Li4Ge4Ta3NbO20 (Pm)

This crystal was derived from LiGeNbO5 (Pnma) by replacing 75% of the Nb by Ta in an ordered pattern.

The geometry is from PBE (VASP, 520 eV cutoff) under symmetry constraints. Values from the machine-learned potential SevenNet-l3i5 follow a separate relaxation.

Computing times, on virtual CPUs of a shared server
Method | k-points | One run
PBE (VASP) | 3×3×3 | 4.7 min on 6 CPUs
SevenNet-l3i5 | n/a | 2.3 s on 1 CPU
One run is the wall time to compute the 32-atom cell from scratch, at fixed geometry with those k-points, plus any analysis of its bands, orbitals and charges, which differs between methods.

Property | PBE | SevenNet-l3i5
Band gap (eV) | 3.57 | n/a
Formation energy (eV/atom) | −2.315 | −2.287
Volume per atom (Å³) | 12.60 | 12.67
Bulk modulus (GPa) | n/a | 99

In PBE the gap is indirect; the valence edge is mainly O p.

At 0 K, SevenNet-l3i5 finds no imaginary vibration in a supercell of 64 atoms.

The crystal is monoclinic (Pm). Its primitive cell in fractional coordinates:
a, b, c = 6.788, 7.652, 7.765 Å; α, β, γ = 90°, 90°, 90°
Li 0.9943 0.0022 0.0019
Li 0.5057 0.0022 0.0019
Li 0.0046 0.5026 0.4944
Li 0.4954 0.5026 0.4944
O 0.9595 0.7659 0.1255
O 0.25 0.8296 0.8875
O 0.75 0.1653 0.1142
O 0.75 0.3299 0.6142
O 0.25 0.6687 0.3866
O 0.04 0.2662 0.3755
O 0.5401 0.7335 0.6248
O 0.25 0.0006 0.5591
O 0.25 0.5012 0.6827
O 0.75 0.498 0.3175
O 0.75 0.0011 0.8176
O 0.25 0.9988 0.1835
O 0.75 0.499 0.9425
O 0.75 0.9992 0.4424
O 0.9599 0.7335 0.6248
O 0.25 0.4997 0.0582
O 0.5405 0.7659 0.1255
O 0.0395 0.2342 0.8754
O 0.46 0.2662 0.3755
O 0.4605 0.2342 0.8754
Ge 0.75 0.6311 0.1307
Ge 0.75 0.8683 0.6309
Ge 0.25 0.1313 0.3707
Ge 0.25 0.3682 0.87
Ta 0.25 0.7304 0.1548
Ta 0.25 0.77 0.6562
Ta 0.75 0.2285 0.3433
Nb 0.75 0.2718 0.8419